V3Cu3B (Fd-3m)

The starting structure is that of Ti3Zn3C (Fd-3m), with Ti replaced by V, Zn replaced by Cu, and C replaced by B.

VASP relaxed the atoms and the lattice in PBE, with PBE PAW potentials (B, V_pv, Cu), a 520 eV cutoff, Gaussian smearing of 0.1 eV and 4×4×4 k-points along the computed cell's own vectors. The spins are collinear and spin–orbit coupling is left out, so no moment has an orbital part. An atom's moment is the part within a sphere round it, so the atoms' moments needn't add up to the cell's.

Computing times, on virtual CPUs of a shared Intel Xeon server
Method | k-points | Work | Runs | Total CPU time
PBE (VASP) | 4×4×4 | 1 cell of 28 atoms, relaxed | 6 | 8.1 h
A total includes any relaxation, mostly from another method's geometry, and further runs for band edges, spin states, other properties or references, whose cells and meshes can differ.

The PBE formation energy is against the pure elements, each relaxed by the same method, and has no fitted corrections. In a test on known compounds, such values lay typically 0.05 eV per atom from measured enthalpies, and over 0.18 in one case of ten. It doesn't show whether the crystal is stable against other compounds.

The crystal is cubic (Fd-3m). Its 28-atom cell in POSCAR format:
V3Cu3B
1.0
0 5.5461 5.5461
5.5461 0 5.5461
5.5461 5.5461 0
B V Cu
4 12 12
Direct
0.625 0.625 0.125
0.625 0.125 0.625
0.125 0.625 0.625
0.625 0.625 0.625
0.9347 0.9347 0.5653
0.5653 0.9347 0.5653
0.9347 0.5653 0.5653
0.5653 0.5653 0.9347
0.9347 0.5653 0.9347
0.5653 0.9347 0.9347
0.3153 0.3153 0.6847
0.6847 0.3153 0.6847
0.3153 0.6847 0.6847
0.6847 0.6847 0.3153
0.3153 0.6847 0.3153
0.6847 0.3153 0.3153
0.3354 0.3354 0.9938
0.3354 0.9938 0.3354
0.9938 0.3354 0.3354
0.3354 0.3354 0.3354
0.9146 0.9146 0.2562
0.9146 0.2562 0.9146
0.2562 0.9146 0.9146
0.9146 0.9146 0.9146
0.125 0.125 0.625
0.125 0.625 0.125
0.625 0.125 0.125
0.125 0.125 0.125

Spin moments in μB, in the same order of atoms:
PBE: 0.00 0.00 0.00 0.00 0.00 0.00 0.00 0.00 0.00 0.00 0.00 0.00 0.00 0.00 0.00 0.00 0.00 0.00 0.00 0.00 0.00 0.00 0.00 0.00 0.00 0.00 0.00 0.00

Net spin moment of the 28-atom cell: PBE gives 0.00 μB
Formation energy: PBE gives 0.013 eV/atom
Volume: PBE gives 12.19 Å³ per atom

In PBE the state given has no atom with a moment of 0.1 μB or more, and no gap or one of under 0.1 eV. Its spins started with sizes of 2.5 μB on V. The crystal was first relaxed from a start with parallel spins, and two other patterns of signs were then tried at that geometry. Both ended with much the same moments as the first. An order that wasn't tried may lie lower. The relaxation kept the symmetry of the atoms and their starting spins. Any distortions of under 0.02 Å were then averaged out.